Crystal record: Pb2HgSe3 (P-3m1)

Pb2HgSe3 was derived from Pt2HgSe3 (P-3m1) by replacing Pt by Pb.

The geometry is from PBE (Quantum ESPRESSO, 60 Ry cutoff) under symmetry constraints. Values from the machine-learned potential PET-OMat-S follow a separate relaxation.

Computing times, on virtual CPUs of a shared server
Method | k-points | One run
PBE (Quantum ESPRESSO) | 5×5×6 | 4.1 min on 8 CPUs
SCAN (VASP) | 5×5×6 | not given
PET-OMat-S | n/a | under 1 s on 1 CPU
One run is the wall time to compute the 12-atom cell from scratch, at fixed geometry with those k-points, plus any analysis of its bands, orbitals and charges, which differs between methods.

A machine-learned potential finds that this structure, once disturbed, distorts and gains at least 62 meV per atom. The density of states is a broadened average over interpolated bands, and can be 20% or more from the value at the Fermi level itself.

The crystal is trigonal (P-3m1). Its primitive cell in POSCAR format:
Pb2HgSe3
1.0
8.4563 0 0
-4.2281 7.3234 0
0 0 5.4362
Se Pb Hg
6 4 2
Direct
0.8297 0.6595 0.6805
0.8297 0.1703 0.6805
0.3405 0.1703 0.6805
0.1703 0.3405 0.3195
0.1703 0.8297 0.3195
0.6595 0.8297 0.3195
0 0 0
0.5 0.5 0
0 0.5 0
0.5 0 0
0.3333 0.6667 0.6299
0.6667 0.3333 0.3701

At 0 K, PET-OMat-S finds almost no stiffness against one strain.

Property | Method and value
Formation energy (eV/atom) | PBE gives −0.162, PET-OMat-S gives −0.169
Volume per atom (Å³) | PBE gives 28.05, PET-OMat-S gives 28.05
Density of states within 0.4 eV of E_F (states/eV per atom) | PBE gives 0.60

It has no band gap in PBE, and the states at the Fermi level are mainly Se p.